Relaxed structures: TaNb3VN5

One point defect at a time was put into TaNb3VN5: N vacancy (site 1 of 5); Nb vacancy (site 3 of 3); Ta vacancy. The perfect cell has 50 atoms. Its lattice was held, and the atoms relaxed.

TaNb3VN5 (Amm2), relaxed in r2SCAN:
{"group": "Amm2", "cell": {"a": 2.838, "b": 2.918, "c": 25.143}, "sites": [["N", "2a", 0, 0, 0.1307], ["N", "2a", 0, 0, 0.3334], ["N", "2a", 0, 0, 0.5364], ["N", "2a", 0, 0, 0.7303], ["N", "2a", 0, 0, 0.9357], ["Nb", "2b", 0.5, 0, 0.2654], ["Nb", "2b", 0.5, 0, 0.4704], ["Nb", "2b", 0.5, 0, 0.8677], ["Ta", "2b", 0.5, 0, 0.6635], ["V", "2b", 0.5, 0, 0.0665]]}

TaNb3VN5 (Amm2), relaxed in PBEsol:
{"group": "Amm2", "cell": {"a": 2.82, "b": 2.899, "c": 25.014}, "sites": [["N", "2a", 0, 0, 0.1302], ["N", "2a", 0, 0, 0.3334], ["N", "2a", 0, 0, 0.5366], ["N", "2a", 0, 0, 0.7305], ["N", "2a", 0, 0, 0.9356], ["Nb", "2b", 0.5, 0, 0.2655], ["Nb", "2b", 0.5, 0, 0.4704], ["Nb", "2b", 0.5, 0, 0.8678], ["Ta", "2b", 0.5, 0, 0.6634], ["V", "2b", 0.5, 0, 0.0666]]}

A neutral N vacancy (site 1 of 5) in TaNb3VN5 (Amm2), 50-atom cell, relaxed in r2SCAN:
49
Lattice="5.6754 2.918 0 2.8377 -5.8361 0 -2.8377 -1.459 -12.5716" pbc="T T T"
Nb 1.429 -5.837 -11.837
Nb -1.419 -2.918 -11.828
Nb 1.421 -2.922 -11.829
Nb 4.247 -2.917 -11.837
Nb 1.417 0.004 -11.829
N 0.002 -4.385 -10.972
N 2.838 -4.377 -10.951
N 5.673 -4.369 -10.972
N -0.001 -1.459 -10.953
N 2.839 -1.459 -10.953
Nb 1.418 -4.377 -9.248
Nb 4.258 -4.377 -9.248
Nb -1.42 -1.46 -9.249
Nb 1.419 -1.459 -9.245
Nb 4.258 -1.458 -9.249
N -0.001 -2.922 -8.387
N 2.837 -2.918 -8.383
N 5.675 -2.918 -8.384
N 0.001 0 -8.383
N 2.839 0.004 -8.387
Nb 1.418 -5.835 -6.669
Nb 1.419 -2.919 -6.668
Nb 4.257 -2.919 -6.669
Nb 1.419 0.001 -6.668
Nb 4.257 0 -6.672
N 2.838 -4.377 -5.78
N 0.001 -1.458 -5.79
N 2.837 -1.46 -5.79
N 5.677 -1.459 -5.788
N 2.837 1.459 -5.788
Ta 1.422 -4.377 -4.09
Ta 4.253 -4.378 -4.09
Ta 1.419 -1.459 -4.109
Ta 4.255 -1.459 -4.114
Ta 4.258 1.459 -4.114
N 5.675 -2.918 -3.29
N 2.847 -0.006 -3.293
N 5.666 0.006 -3.293
N 2.838 -5.827 -3.244
N 2.837 -2.927 -3.244
V 7.047 -2.982 -1.676
V 1.366 -2.87 -1.672
V 4.304 -2.854 -1.676
V 1.472 -0.048 -1.672
V 4.257 0 -1.678
N 2.839 -1.492 -0.927
N 5.68 -1.445 -0.928
N 2.833 1.445 -0.928
N 5.674 1.492 -0.927

A neutral N vacancy (site 1 of 5) in TaNb3VN5 (Amm2), 50-atom cell, relaxed in PBEsol:
49
Lattice="5.6401 2.8991 0 2.82 -5.7982 0 -2.82 -1.4496 -12.5071" pbc="T T T"
Nb 1.417 -5.799 -11.778
Nb -1.41 -2.899 -11.768
Nb 1.413 -2.902 -11.769
Nb 4.223 -2.898 -11.778
Nb 1.407 0.003 -11.769
N 0.003 -4.353 -10.914
N 2.82 -4.349 -10.895
N 5.638 -4.344 -10.914
N 2.822 -1.451 -10.896
N -0.002 -1.448 -10.896
Nb 1.409 -4.349 -9.203
Nb 4.231 -4.349 -9.203
Nb -1.411 -1.45 -9.204
Nb 1.41 -1.45 -9.2
Nb 4.231 -1.449 -9.204
N -0.001 -2.903 -8.344
N 2.819 -2.899 -8.34
N 5.64 -2.899 -8.341
N 0.001 0 -8.34
N 2.821 0.004 -8.344
Nb 1.409 -5.797 -6.637
Nb 1.41 -2.9 -6.637
Nb 4.231 -2.9 -6.637
Nb 1.41 0.001 -6.637
Nb 4.23 0 -6.64
N 2.82 -4.349 -5.755
N 2.819 -1.451 -5.764
N 0.001 -1.449 -5.764
N 5.641 -1.45 -5.762
N 2.819 1.45 -5.762
Ta 1.413 -4.348 -4.069
Ta 4.227 -4.349 -4.069
Ta 4.228 -1.451 -4.091
Ta 1.41 -1.45 -4.085
Ta 4.232 1.451 -4.091
N 5.64 -2.899 -3.263
N 2.829 -0.005 -3.266
N 5.631 0.005 -3.266
N 2.82 -5.788 -3.215
N 2.82 -2.909 -3.215
V 7.005 -2.959 -1.665
V 1.36 -2.853 -1.663
V 4.275 -2.839 -1.665
V 1.461 -0.046 -1.663
V 4.23 0 -1.671
N 2.824 -1.477 -0.926
N 5.655 -1.436 -0.929
N 2.806 1.436 -0.929
N 5.636 1.477 -0.926

A neutral Nb vacancy (site 3 of 3) in TaNb3VN5 (Amm2), 50-atom cell, relaxed in r2SCAN:
49
Lattice="5.6754 2.918 0 2.8377 -5.8361 0 -2.8377 -1.459 -12.5716" pbc="T T T"
Nb 1.446 -2.962 -11.797
Nb -1.446 -2.875 -11.797
Nb 4.403 -2.905 -11.808
Nb 1.272 -0.013 -11.808
N 2.838 -1.459 -10.973
N -0.049 -4.281 -10.913
N 2.907 -4.27 -10.904
N 0.049 -1.555 -10.913
N 2.769 1.352 -10.904
Nb 1.423 -4.373 -9.293
Nb -1.423 -1.463 -9.293
Nb 4.257 -4.377 -9.247
Nb 1.421 -1.481 -9.246
Nb 4.255 -1.437 -9.246
N 2.832 -5.838 -8.395
N 0 -2.918 -8.376
N 2.828 -2.926 -8.377
N 5.681 -2.916 -8.395
N 2.847 0.008 -8.377
Nb 1.419 -5.836 -6.69
Nb 1.419 -2.921 -6.678
Nb 4.255 -2.917 -6.675
Nb 1.42 -0.001 -6.675
Nb 4.257 0.003 -6.678
N 2.84 -4.378 -5.797
N 5.673 -4.376 -5.797
N 0.002 -1.46 -5.795
N 2.838 -1.459 -5.79
N 5.674 -1.458 -5.795
Ta 1.419 -4.374 -4.12
Ta 4.257 -4.377 -4.111
Ta 1.419 -1.457 -4.11
Ta 4.257 -1.461 -4.11
Ta 4.257 1.456 -4.12
N 2.841 -2.911 -3.288
N 5.675 -2.911 -3.295
N 0 -0.007 -3.295
N 2.834 -0.007 -3.288
N 5.675 0 -3.275
V 4.266 -2.993 -1.658
V 1.429 -2.933 -1.667
V 7.094 -2.918 -1.692
V 4.247 0.015 -1.667
V 1.409 0.075 -1.658
N 2.793 -4.379 -1.014
N 2.883 1.46 -1.014
N 2.838 -1.459 -0.883
N 5.715 -1.469 -0.884
N 5.636 1.469 -0.884

A neutral Nb vacancy (site 3 of 3) in TaNb3VN5 (Amm2), 50-atom cell, relaxed in PBEsol:
49
Lattice="5.6401 2.8991 0 2.82 -5.7982 0 -2.82 -1.4496 -12.5071" pbc="T T T"
Nb 1.437 -2.948 -11.739
Nb 4.373 -2.885 -11.747
Nb -1.437 -2.85 -11.739
Nb 1.267 -0.014 -11.747
N -0.049 -4.252 -10.856
N 0.049 -1.546 -10.856
N 2.82 -1.45 -10.919
N 2.891 -4.24 -10.846
N 2.749 1.341 -10.846
Nb 1.414 -4.352 -9.248
Nb 4.23 -4.349 -9.199
Nb 1.413 -1.471 -9.2
Nb -1.414 -1.446 -9.248
Nb 4.228 -1.428 -9.2
N 0 -2.899 -8.334
N 2.81 -2.907 -8.335
N 5.643 -2.897 -8.348
N -0.003 -0.002 -8.348
N 2.83 0.008 -8.335
Nb 1.41 -5.798 -6.656
Nb 1.409 -2.902 -6.646
Nb 4.228 -2.898 -6.642
Nb 1.412 -0.001 -6.642
Nb 4.231 0.003 -6.646
N 2.823 -4.35 -5.771
N 5.638 -4.348 -5.771
N 0.002 -1.45 -5.77
N 2.82 -1.45 -5.764
N 5.638 -1.449 -5.77
Ta 1.41 -4.346 -4.097
Ta 4.23 -4.349 -4.087
Ta 4.23 -1.451 -4.087
Ta 1.41 -1.449 -4.087
Ta 4.23 1.447 -4.097
N 2.823 -2.894 -3.26
N 5.64 -2.893 -3.267
N 0 -0.006 -3.267
N 2.817 -0.006 -3.26
N 5.64 0 -3.248
V 1.419 -2.912 -1.661
V 7.05 -2.899 -1.685
V 4.221 0.013 -1.661
V 4.239 -2.968 -1.647
V 1.401 0.069 -1.647
N 2.772 -4.35 -1.011
N 2.868 1.451 -1.011
N 5.676 -1.459 -0.886
N 2.82 -1.45 -0.889
N 5.604 1.459 -0.886

A neutral Ta vacancy in TaNb3VN5 (Amm2), 50-atom cell, spin-polarized, relaxed in r2SCAN:
49
Lattice="5.6754 2.918 0 2.8377 -5.8361 0 -2.8377 -1.459 -12.5716" pbc="T T T"
Nb 1.417 -5.837 -11.833
Nb -1.418 -2.918 -11.828
Nb 1.421 -2.917 -11.833
Nb 4.257 -2.918 -11.836
Nb 1.418 0 -11.828
N 0.004 -4.377 -10.958
N 2.834 -4.378 -10.958
N 5.676 -4.376 -10.958
N 0 -1.459 -10.954
N 2.837 -1.46 -10.958
Nb 4.256 -4.381 -9.253
Nb 4.257 -1.456 -9.253
Nb 1.419 -4.377 -9.242
Nb -1.418 -1.456 -9.243
Nb 1.418 -1.462 -9.243
N 0.005 -2.91 -8.376
N 2.83 -2.912 -8.381
N 5.683 -2.924 -8.381
N -0.005 -0.008 -8.376
N 2.838 0 -8.385
Nb 1.418 -5.796 -6.665
Nb 1.42 -2.958 -6.665
Nb 4.257 -2.918 -6.697
Nb 1.423 -0.01 -6.674
Nb 4.253 0.01 -6.674
N 2.879 -4.383 -5.915
N 5.634 -1.453 -5.915
N 5.661 -4.361 -5.768
N 0 -1.459 -5.753
N 2.853 -1.475 -5.768
Ta 4.111 -4.39 -4.108
Ta 4.402 -1.446 -4.108
Ta 1.447 -1.514 -4.049
Ta 4.228 1.514 -4.049
N 2.838 0 -3.308
N 5.581 -3.012 -3.242
N 2.933 -2.824 -3.242
N 0.069 -0.087 -3.241
N 5.606 0.087 -3.241
V 1.427 -2.903 -1.688
V 4.257 -2.918 -1.689
V 7.086 -2.933 -1.688
V 1.421 -0.028 -1.684
V 4.254 0.028 -1.684
N 2.824 -4.376 -0.933
N 2.831 -1.452 -0.911
N 5.689 -1.46 -0.933
N 2.844 1.452 -0.911
N 5.675 1.459 -0.902

A neutral Ta vacancy in TaNb3VN5 (Amm2), 50-atom cell, spin-polarized, relaxed in PBEsol:
49
Lattice="5.6401 2.8991 0 2.82 -5.7982 0 -2.82 -1.4496 -12.5071" pbc="T T T"
Nb 1.409 -5.799 -11.771
Nb -1.41 -2.899 -11.767
Nb 1.411 -2.898 -11.771
Nb 4.23 -2.899 -11.778
Nb 1.41 0 -11.767
N 0.004 -4.348 -10.901
N 2.816 -4.349 -10.901
N 5.641 -4.347 -10.901
N 2.82 -1.451 -10.901
N 0 -1.45 -10.898
Nb 4.23 -4.352 -9.207
Nb 1.41 -4.349 -9.194
Nb 1.409 -1.453 -9.197
Nb -1.409 -1.447 -9.197
Nb 4.231 -1.446 -9.207
N 0.004 -2.891 -8.334
N 2.814 -2.893 -8.339
N 5.647 -2.905 -8.339
N -0.004 -0.008 -8.334
N 2.82 0 -8.342
Nb 4.23 -2.899 -6.663
Nb 1.409 -5.762 -6.624
Nb 1.411 -2.936 -6.624
Nb 1.414 -0.01 -6.641
Nb 4.226 0.01 -6.641
N 2.863 -4.354 -5.883
N 5.597 -1.444 -5.883
N 5.621 -4.337 -5.741
N 2.84 -1.461 -5.741
N 0 -1.45 -5.731
Ta 4.086 -4.364 -4.081
Ta 4.374 -1.434 -4.081
Ta 1.438 -1.512 -4.035
Ta 4.202 1.512 -4.035
N 2.82 0 -3.287
N 5.548 -2.994 -3.212
N 2.912 -2.805 -3.212
N 0.064 -0.087 -3.213
N 5.576 0.087 -3.213
V 1.419 -2.891 -1.69
V 4.23 -2.899 -1.675
V 7.042 -2.908 -1.69
V 1.413 -0.031 -1.677
V 4.227 0.031 -1.677
N 2.807 -4.349 -0.934
N 2.812 -1.444 -0.911
N 5.653 -1.449 -0.934
N 2.828 1.444 -0.911
N 5.64 1.45 -0.902
